Na3LiGe4 (Pnma)

This crystal was built from K3LiGe4 (Pnma) by replacing K by Na.

The geometry is from PBEsol (GPAW, 500 eV cutoff) under symmetry constraints. Single-point runs followed with the hybrid HSE06 (VASP). Values from the machine-learned potential PET-OMat-S+D3(BJ) follow a separate relaxation.

Computing times, on virtual CPUs of a shared server
Method | k-points | One run
PBEsol (GPAW) | 3×2×2 | 2.4 min on 6 CPUs
HSE06 (VASP) | 2×1×1 | not given
PET-OMat-S+D3(BJ) | n/a | under 1 s on 1 CPU
One run is the wall time to compute the 32-atom cell from scratch, at fixed geometry with those k-points, plus any analysis of its bands, orbitals and charges, which differs between methods.

The crystal is orthorhombic, Pnma (No. 62), with a = 7.130 Å, b = 9.351 Å, c = 11.127 Å. Its sites are Li 4a (0, 0, 0); Na 4c (0.171, 1/4, 0.5958), 8d (0.173, 0.047, 0.3028); Ge 4c (0.139, 1/4, 0.8837), 8d (0.322, 0.115, 0.0522), 4c (0.011, 1/4, 0.1060).

Band gap (eV): PBEsol gives 0.93, HSE06 gives 1.51
Formation energy (eV/atom): PBEsol gives −0.190, PET-OMat-S+D3(BJ) gives −0.217
Volume per atom (Å³): PBEsol gives 23.18, PET-OMat-S+D3(BJ) gives 22.42
Bulk modulus (GPa): PET-OMat-S+D3(BJ) gives 25
Harmonic-mean hole mass (m_e): PBEsol gives 0.36

In PBEsol the gap is nearly direct; the valence edge is mainly Ge p; the conduction edge is mainly Ge s, Na s and Ge p. Local-orbital PBE+D3(BJ) in the program CP2K has no result, as its relaxation didn't settle in 14 steps.

At 0 K, PET-OMat-S+D3(BJ) finds no imaginary vibration in a supercell of 64 atoms.